Relaxed structures: Cs3HSe2O8

In Cs3HSe2O8, one Cs atom in 6 (9-fold site) was replaced by K or Rb. All runs used one cell of 28 atoms, in which the atoms and the lattice relaxed.

K substituting for Cs (9-fold site) in Cs3HSe2O8 (C2/m), 1 in 6, relaxed in HSE06 (doubtful: the result may have an error that comes from the set-up or the analysis):
28
Lattice="0.0026 -6.2701 -0.0148 -5.7332 3.1374 0.2897 1.762 -3.1721 -15.8038" pbc="T T T"
H 1.638 -6.316 -15.711
O 0.612 -6.308 -15.527
Se 0.299 -6.324 -13.828
O -1.309 -6.365 -13.728
O 1.032 -7.662 -13.268
O 0.962 -4.957 -13.251
Cs -1.761 -3.199 -12.656
K -4.163 -0.025 -10.586
O -1.574 -5.328 -10.368
O -0.576 -1.559 -10.204
O 1.039 -5.701 -9.798
Se -0.468 -6.298 -9.645
O -0.878 -6.341 -8.029
Cs -2.016 -3.154 -7.912
H -2.33 0.003 -7.79
O -3.359 0.051 -7.626
O 0.49 -3.138 -6.052
Se -3.637 0.003 -5.921
O -2.923 -4.929 -5.353
O -2.925 -1.361 -5.4
Cs 0.093 -6.279 -4.95
Cs -2.072 -3.14 -2.852
O -4.746 -1.351 -2.204
O -4.754 1.342 -2.186
O -2.455 -0.002 -1.752
Se -4.072 -0.007 -1.555
O -4.422 -0.018 0.078
Cs -5.609 -3.143 0.244

K substituting for Cs (9-fold site) in Cs3HSe2O8 (C2/m), 1 in 6, relaxed in PBEsol (doubtful: the result may have an error that comes from the set-up or the analysis):
28
Lattice="0.0024 -6.2005 -0.0077 -5.5458 3.1026 0.1793 1.4205 -3.1202 -15.5489" pbc="T T T"
O 0.316 -6.213 -15.325
H -4.128 -3.121 -15.311
Se -0.009 -6.231 -13.615
O -1.637 -6.268 -13.494
O 0.729 -7.586 -13.042
O 0.665 -4.849 -13.023
Cs -1.984 -3.132 -12.476
K -4.192 -0.036 -10.57
O -1.669 -5.181 -10.247
O -0.798 -1.563 -10.1
Se -0.588 -6.221 -9.547
O -4.584 -2.6 -9.538
O -0.974 -6.24 -7.891
Cs -2.117 -3.12 -7.787
H -2.331 0.006 -7.728
O -3.43 0.041 -7.578
Se -3.694 0.003 -5.857
O 0.229 -3.102 -5.833
O -2.965 -4.841 -5.285
O -2.969 -1.374 -5.325
Cs -0.061 -6.205 -4.809
Cs -2.005 -3.101 -2.912
O -4.627 -1.363 -2.281
O -4.631 1.363 -2.267
O -2.29 0 -1.906
Se -3.917 -0.002 -1.667
O -4.214 -0.012 0.01
Cs -5.448 -3.102 0.162

K substituting for Cs (9-fold site) in Cs3HSe2O8 (C2/m), 1 in 6, relaxed in r2SCAN (doubtful: the result may have an error that comes from the set-up or the analysis):
28
Lattice="0.0088 -6.326 0.0027 -5.3886 3.1711 0.0058 0.9085 -3.1587 -15.6256" pbc="T T T"
H 0.692 -6.312 -15.553
O -0.342 -6.3 -15.386
Se -0.566 -6.325 -13.656
O -2.178 -6.364 -13.461
O 0.198 -7.675 -13.151
O 0.138 -4.953 -13.118
Cs -2.417 -3.157 -12.463
K -4.262 -0.046 -10.986
O -1.774 -5.292 -10.353
O -0.937 -1.537 -10.225
O -4.542 -2.658 -9.919
Se -0.694 -6.331 -9.666
O -1.022 -6.333 -8.022
Cs -2.202 -3.176 -7.932
H -2.536 0.019 -7.861
O -3.566 0.033 -7.707
Se -3.774 0.006 -5.974
O 0.007 -3.166 -5.757
O -3.039 -1.359 -5.469
O -3.028 -4.968 -5.433
Cs -0.21 -6.328 -4.744
Cs -2 -3.157 -3.06
O -4.543 -1.343 -2.426
O -4.548 1.36 -2.417
O -2.223 0.01 -2.076
Se -3.839 0.008 -1.803
O -4.13 0.003 -0.148
Cs -5.323 -3.153 -0.013

Rb substituting for Cs (9-fold site) in Cs3HSe2O8 (C2/m), 1 in 6, relaxed in HSE06:
28
Lattice="0 -6.314 0 -5.679 3.157 0.2178 1.5601 -3.157 -15.8773" pbc="T T T"
H 1.363 -6.314 -15.776
O 0.328 -6.314 -15.583
Se 0.04 -6.314 -13.886
O -1.569 -6.314 -13.748
O 0.741 -7.666 -13.317
O 0.741 -4.962 -13.317
Cs -1.972 -3.157 -12.815
Rb -4.208 0 -10.597
O -1.228 -4.963 -10.352
O -1.228 -1.351 -10.352
Se -0.522 -6.314 -9.791
O -4.593 -3.157 -9.727
O -0.809 -6.314 -8.093
H -1.847 -6.314 -7.924
Cs -2.129 -3.157 -7.798
O -3.281 0 -7.695
O 0.401 -3.157 -6.113
Se -3.659 0 -6.062
O -2.987 -4.967 -5.422
O -2.987 -1.347 -5.422
Cs 0.028 -6.314 -4.882
Cs -2.103 -3.157 -2.963
O -4.769 -1.348 -2.229
O -4.769 1.348 -2.229
O -2.475 0 -1.768
Se -4.094 0 -1.593
O -4.46 0 0.04
Cs -5.617 -3.157 0.181

Rb substituting for Cs (9-fold site) in Cs3HSe2O8 (C2/m), 1 in 6, relaxed in PBEsol:
28
Lattice="0 -6.2582 0 -5.4488 3.1291 0.0761 1.1127 -3.1291 -15.6163" pbc="T T T"
H 1.056 -6.258 -15.559
Cs -4.298 -6.258 -15.539
O -0.075 -6.258 -15.386
Se -0.368 -6.258 -13.68
O -1.995 -6.258 -13.501
O 0.348 -7.626 -13.103
O 0.348 -4.891 -13.103
Cs -2.271 -3.129 -12.582
Rb -4.236 0 -10.695
O -1.397 -4.892 -10.253
O -1.397 -1.366 -10.253
O -4.499 -3.129 -9.802
Se -0.675 -6.258 -9.684
O -0.961 -6.258 -7.974
H -2.083 -6.258 -7.824
Cs -2.217 -3.129 -7.769
O -3.404 0 -7.655
Se -3.723 0 -5.976
O 0.097 -3.129 -5.832
O -3.016 -4.895 -5.369
O -3.016 -1.364 -5.369
Cs -0.154 -6.258 -4.758
Cs -2.028 -3.129 -3.031
O -4.617 -1.365 -2.348
O -4.617 1.365 -2.348
O -2.277 0 -1.971
Se -3.905 0 -1.748
O -4.211 0 -0.067
